Trigonal Sn4S2SeTe from first principles

This crystal was modelled from Pb4S2SeTe (R3m; itself made from Pb4S3Se by substitution) by replacing Pb by Sn.

How was it computed?
Our DFT code relaxed the cell in PBEsol, with our DFT code's soft PAW datasets, plane waves to 420 eV, Gaussian smearing of 0.1 eV. A copy was also relaxed with the machine-learned potential MACE-MPA-0.

Computing times, on virtual CPUs of a shared AMD EPYC server
Method | k-points | One run
PBEsol (our DFT code) | 7×7×7 | 59 s on 1 CPU
r2SCAN (VASP) | 7×7×7 | not given
TASK (VASP) | 7×7×7 | not given
HSE06 (our DFT code) | 7×7×7 | 80 s on 8 CPUs
MACE-MPA-0 | n/a | under 1 s on 1 CPU
One run is the wall time to compute the 8-atom cell from scratch, at fixed geometry with those k-points, plus any analysis of its bands, orbitals and charges, which differs between methods.

A machine-learned potential finds that this structure, once disturbed, distorts and gains at least 6 meV per atom. The formation energy's elemental references include the S8 molecule.

Where are the atoms?
The crystal is trigonal (R3m). Its primitive cell in fractional coordinates:
a, b, c = 4.199, 4.199, 13.844 Å; α, β, γ = 98.72°, 98.72°, 60°
S 0.7516 0.7516 0.2548
S 0.4955 0.4955 0.4865
Se 0.0044 0.0044 0.0131
Te 0.2481 0.2481 0.7442
Sn 0.1238 0.1238 0.3715
Sn 0.8674 0.8674 0.6022
Sn 0.6293 0.6293 0.8878
Sn 0.38 0.38 0.14

What does the calculation predict?
Formation energy (eV/atom): PBEsol gives −0.409, MACE-MPA-0 gives −0.377
Volume per atom (Å³): PBEsol gives 26.01, MACE-MPA-0 gives 27.55
Highest TO phonon at Γ (cm⁻¹): PBEsol gives 216, MACE-MPA-0 gives 211

It has no band gap in PBEsol.

What is known of its stability?
The polar vibrations of monochalcogenides of Ge, Sn or Pb are sensitive to the pseudopotential, the basis and, with a narrow gap or none, the k-mesh. Under one functional, two programs can differ on them by tens of cm⁻¹, and even on whether the cell is stable, so a difference between methods needn't come from the functional. At 0 K, PBEsol finds no imaginary vibration at the zone centre, though MACE-MPA-0 finds it unstable, with imaginary vibration at the zone centre (down to 37i cm⁻¹).